Relaxed structures: Ga2Al4N3As3

In Ga2Al4N3As3, every Ga atom was replaced by B or In. Each began in the structure of Ga2Al4N3As3, and the atoms and the lattice relaxed within its symmetry.

Ga2Al4N3As3 (P3m1), relaxed in vdW-DF2 (VASP):
{"group": "P3m1", "cell": {"a": 3.671, "c": 18.314}, "sites": [["Al", "1a", 0, 0, 0.8627], ["Al", "1c", "2/3", "1/3", 0.3283], ["Al", "1c", "2/3", "1/3", 0.6665], ["Al", "1c", "2/3", "1/3", 0.9966], ["As", "1a", 0, 0, 0.2713], ["As", "1c", "2/3", "1/3", 0.4657], ["As", "1c", "2/3", "1/3", 0.8027], ["Ga", "1a", 0, 0, 0.1318], ["Ga", "1a", 0, 0, 0.5281], ["N", "1a", 0, 0, 0.639], ["N", "1a", 0, 0, 0.9671], ["N", "1c", "2/3", "1/3", 0.1002]]}

Ga2Al4N3As3 (P3m1), relaxed in r2SCAN+rVV10+SOC (our DFT code):
{"group": "P3m1", "cell": {"a": 3.551, "c": 17.682}, "sites": [["Al", "1a", 0, 0, 0.8633], ["Al", "1c", "2/3", "1/3", 0.3291], ["Al", "1c", "2/3", "1/3", 0.6644], ["Al", "1c", "2/3", "1/3", 0.9963], ["As", "1a", 0, 0, 0.269], ["As", "1c", "2/3", "1/3", 0.4665], ["As", "1c", "2/3", "1/3", 0.8018], ["Ga", "1a", 0, 0, 0.131], ["Ga", "1a", 0, 0, 0.5279], ["N", "1a", 0, 0, 0.6386], ["N", "1a", 0, 0, 0.97], ["N", "1c", "2/3", "1/3", 0.102]]}

Ga2Al4N3As3 (P3m1), relaxed in HSE06 (our DFT code):
{"group": "P3m1", "cell": {"a": 3.558, "c": 17.712}, "sites": [["Al", "1a", 0, 0, 0.8637], ["Al", "1c", "2/3", "1/3", 0.3289], ["Al", "1c", "2/3", "1/3", 0.6647], ["Al", "1c", "2/3", "1/3", 0.9961], ["As", "1a", 0, 0, 0.2688], ["As", "1c", "2/3", "1/3", 0.4665], ["As", "1c", "2/3", "1/3", 0.8023], ["Ga", "1a", 0, 0, 0.1302], ["Ga", "1a", 0, 0, 0.5283], ["N", "1a", 0, 0, 0.6388], ["N", "1a", 0, 0, 0.9701], ["N", "1c", "2/3", "1/3", 0.1015]]}

Ga2Al4N3As3 (P3m1), relaxed in optB88-vdW (SIESTA):
{"group": "P3m1", "cell": {"a": 3.616, "c": 18.065}, "sites": [["Al", "1a", 0, 0, 0.8627], ["Al", "1c", "2/3", "1/3", 0.3292], ["Al", "1c", "2/3", "1/3", 0.665], ["Al", "1c", "2/3", "1/3", 0.9964], ["As", "1a", 0, 0, 0.27], ["As", "1c", "2/3", "1/3", 0.4661], ["As", "1c", "2/3", "1/3", 0.8017], ["Ga", "1a", 0, 0, 0.1315], ["Ga", "1a", 0, 0, 0.528], ["N", "1a", 0, 0, 0.6387], ["N", "1a", 0, 0, 0.9689], ["N", "1c", "2/3", "1/3", 0.1018]]}

B2Al4N3As3 (P3m1), unstable to distortion according to a learned potential, relaxed in vdW-DF2 (VASP):
{"group": "P3m1", "cell": {"a": 3.047, "c": 23.185}, "sites": [["Al", "1a", 0, 0, 0.9085], ["Al", "1c", "2/3", "1/3", 0.0206], ["Al", "1c", "2/3", "1/3", 0.373], ["Al", "1c", "2/3", "1/3", 0.6353], ["As", "1a", 0, 0, 0.2198], ["As", "1c", "2/3", "1/3", 0.4926], ["As", "1c", "2/3", "1/3", 0.7439], ["B", "1a", 0, 0, 0.1263], ["B", "1a", 0, 0, 0.5388], ["N", "1a", 0, 0, 0.6044], ["N", "1a", 0, 0, 0.9925], ["N", "1c", "2/3", "1/3", 0.1043]]}

B2Al4N3As3 (P3m1), unstable to distortion according to a learned potential, relaxed in r2SCAN+rVV10+SOC (our DFT code):
{"group": "P3m1", "cell": {"a": 2.951, "c": 21.845}, "sites": [["Al", "1a", 0, 0, 0.9025], ["Al", "1c", "2/3", "1/3", 0.0199], ["Al", "1c", "2/3", "1/3", 0.3682], ["Al", "1c", "2/3", "1/3", 0.6377], ["As", "1a", 0, 0, 0.2275], ["As", "1c", "2/3", "1/3", 0.4874], ["As", "1c", "2/3", "1/3", 0.7498], ["B", "1a", 0, 0, 0.1296], ["B", "1a", 0, 0, 0.5357], ["N", "1a", 0, 0, 0.604], ["N", "1a", 0, 0, 0.9899], ["N", "1c", "2/3", "1/3", 0.1077]]}

B2Al4N3As3 (P3m1), unstable to distortion according to a learned potential, relaxed in HSE06 (our DFT code):
{"group": "P3m1", "cell": {"a": 2.946, "c": 21.437}, "sites": [["Al", "1a", 0, 0, 0.8993], ["Al", "1c", "2/3", "1/3", 0.0191], ["Al", "1c", "2/3", "1/3", 0.3604], ["Al", "1c", "2/3", "1/3", 0.6404], ["As", "1a", 0, 0, 0.2301], ["As", "1c", "2/3", "1/3", 0.4861], ["As", "1c", "2/3", "1/3", 0.7547], ["B", "1a", 0, 0, 0.1303], ["B", "1a", 0, 0, 0.5368], ["N", "1a", 0, 0, 0.606], ["N", "1a", 0, 0, 0.9882], ["N", "1c", "2/3", "1/3", 0.1085]]}

B2Al4N3As3 (P3m1), unstable to distortion according to a learned potential, relaxed in optB88-vdW (SIESTA):
{"group": "P3m1", "cell": {"a": 2.997, "c": 22.165}, "sites": [["Al", "1a", 0, 0, 0.9015], ["Al", "1c", "2/3", "1/3", 0.0192], ["Al", "1c", "2/3", "1/3", 0.3662], ["Al", "1c", "2/3", "1/3", 0.6393], ["As", "1a", 0, 0, 0.2264], ["As", "1c", "2/3", "1/3", 0.4885], ["As", "1c", "2/3", "1/3", 0.7513], ["B", "1a", 0, 0, 0.1283], ["B", "1a", 0, 0, 0.5376], ["N", "1a", 0, 0, 0.6056], ["N", "1a", 0, 0, 0.9894], ["N", "1c", "2/3", "1/3", 0.1068]]}

In2Al4N3As3 (P3m1), relaxed in vdW-DF2 (VASP):
{"group": "P3m1", "cell": {"a": 3.775, "c": 18.94}, "sites": [["Al", "1a", 0, 0, 0.8634], ["Al", "1c", "2/3", "1/3", 0.3241], ["Al", "1c", "2/3", "1/3", 0.6775], ["Al", "1c", "2/3", "1/3", 0.9912], ["As", "1a", 0, 0, 0.2723], ["As", "1c", "2/3", "1/3", 0.4572], ["As", "1c", "2/3", "1/3", 0.8091], ["In", "1a", 0, 0, 0.1266], ["In", "1a", 0, 0, 0.5327], ["N", "1a", 0, 0, 0.6509], ["N", "1a", 0, 0, 0.9644], ["N", "1c", "2/3", "1/3", 0.0907]]}

In2Al4N3As3 (P3m1), relaxed in r2SCAN+rVV10+SOC (our DFT code):
{"group": "P3m1", "cell": {"a": 3.655, "c": 18.284}, "sites": [["Al", "1a", 0, 0, 0.8645], ["Al", "1c", "2/3", "1/3", 0.3247], ["Al", "1c", "2/3", "1/3", 0.6753], ["Al", "1c", "2/3", "1/3", 0.991], ["As", "1a", 0, 0, 0.2704], ["As", "1c", "2/3", "1/3", 0.4576], ["As", "1c", "2/3", "1/3", 0.8083], ["In", "1a", 0, 0, 0.1263], ["In", "1a", 0, 0, 0.5319], ["N", "1a", 0, 0, 0.6505], ["N", "1a", 0, 0, 0.9672], ["N", "1c", "2/3", "1/3", 0.0925]]}

In2Al4N3As3 (P3m1), relaxed in HSE06 (our DFT code):
{"group": "P3m1", "cell": {"a": 3.661, "c": 18.308}, "sites": [["Al", "1a", 0, 0, 0.8649], ["Al", "1c", "2/3", "1/3", 0.3246], ["Al", "1c", "2/3", "1/3", 0.6752], ["Al", "1c", "2/3", "1/3", 0.9911], ["As", "1a", 0, 0, 0.2702], ["As", "1c", "2/3", "1/3", 0.458], ["As", "1c", "2/3", "1/3", 0.8086], ["In", "1a", 0, 0, 0.1256], ["In", "1a", 0, 0, 0.5321], ["N", "1a", 0, 0, 0.6501], ["N", "1a", 0, 0, 0.9673], ["N", "1c", "2/3", "1/3", 0.0924]]}

In2Al4N3As3 (P3m1), relaxed in optB88-vdW (SIESTA):
{"group": "P3m1", "cell": {"a": 3.724, "c": 18.638}, "sites": [["Al", "1a", 0, 0, 0.8633], ["Al", "1c", "2/3", "1/3", 0.3247], ["Al", "1c", "2/3", "1/3", 0.6756], ["Al", "1c", "2/3", "1/3", 0.9908], ["As", "1a", 0, 0, 0.2715], ["As", "1c", "2/3", "1/3", 0.4576], ["As", "1c", "2/3", "1/3", 0.8082], ["In", "1a", 0, 0, 0.1272], ["In", "1a", 0, 0, 0.5319], ["N", "1a", 0, 0, 0.6505], ["N", "1a", 0, 0, 0.9662], ["N", "1c", "2/3", "1/3", 0.0925]]}

In2Al4N3As3 (P3m1), held on the lattice of Ga2Al4N3As3, relaxed in vdW-DF2 (VASP):
{"group": "P3m1", "cell": {"a": 3.671, "c": 18.313}, "sites": [["Al", "1a", 0, 0, 0.8636], ["Al", "1c", "2/3", "1/3", 0.3242], ["Al", "1c", "2/3", "1/3", 0.6764], ["Al", "1c", "2/3", "1/3", 0.9904], ["As", "1a", 0, 0, 0.2711], ["As", "1c", "2/3", "1/3", 0.456], ["As", "1c", "2/3", "1/3", 0.8082], ["In", "1a", 0, 0, 0.1271], ["In", "1a", 0, 0, 0.5328], ["N", "1a", 0, 0, 0.6523], ["N", "1a", 0, 0, 0.9661], ["N", "1c", "2/3", "1/3", 0.0918]]}

In2Al4N3As3 (P3m1), held on the lattice of Ga2Al4N3As3, relaxed in r2SCAN+rVV10+SOC (our DFT code):
{"group": "P3m1", "cell": {"a": 3.551, "c": 17.683}, "sites": [["Al", "1a", 0, 0, 0.8646], ["Al", "1c", "2/3", "1/3", 0.3247], ["Al", "1c", "2/3", "1/3", 0.6745], ["Al", "1c", "2/3", "1/3", 0.9897], ["As", "1a", 0, 0, 0.2693], ["As", "1c", "2/3", "1/3", 0.4566], ["As", "1c", "2/3", "1/3", 0.8074], ["In", "1a", 0, 0, 0.1262], ["In", "1a", 0, 0, 0.5329], ["N", "1a", 0, 0, 0.6527], ["N", "1a", 0, 0, 0.9686], ["N", "1c", "2/3", "1/3", 0.0929]]}

In2Al4N3As3 (P3m1), held on the lattice of Ga2Al4N3As3, relaxed in HSE06 (our DFT code):
{"group": "P3m1", "cell": {"a": 3.559, "c": 17.709}, "sites": [["Al", "1a", 0, 0, 0.8649], ["Al", "1c", "2/3", "1/3", 0.3247], ["Al", "1c", "2/3", "1/3", 0.6744], ["Al", "1c", "2/3", "1/3", 0.9899], ["As", "1a", 0, 0, 0.2691], ["As", "1c", "2/3", "1/3", 0.457], ["As", "1c", "2/3", "1/3", 0.8075], ["In", "1a", 0, 0, 0.1256], ["In", "1a", 0, 0, 0.533], ["N", "1a", 0, 0, 0.6523], ["N", "1a", 0, 0, 0.9686], ["N", "1c", "2/3", "1/3", 0.0929]]}

In2Al4N3As3 (P3m1), held on the lattice of Ga2Al4N3As3, relaxed in optB88-vdW (SIESTA):
{"group": "P3m1", "cell": {"a": 3.616, "c": 18.064}, "sites": [["Al", "1a", 0, 0, 0.8636], ["Al", "1c", "2/3", "1/3", 0.3248], ["Al", "1c", "2/3", "1/3", 0.6749], ["Al", "1c", "2/3", "1/3", 0.9897], ["As", "1a", 0, 0, 0.2701], ["As", "1c", "2/3", "1/3", 0.4566], ["As", "1c", "2/3", "1/3", 0.8073], ["In", "1a", 0, 0, 0.1273], ["In", "1a", 0, 0, 0.5328], ["N", "1a", 0, 0, 0.6526], ["N", "1a", 0, 0, 0.9675], ["N", "1c", "2/3", "1/3", 0.0928]]}
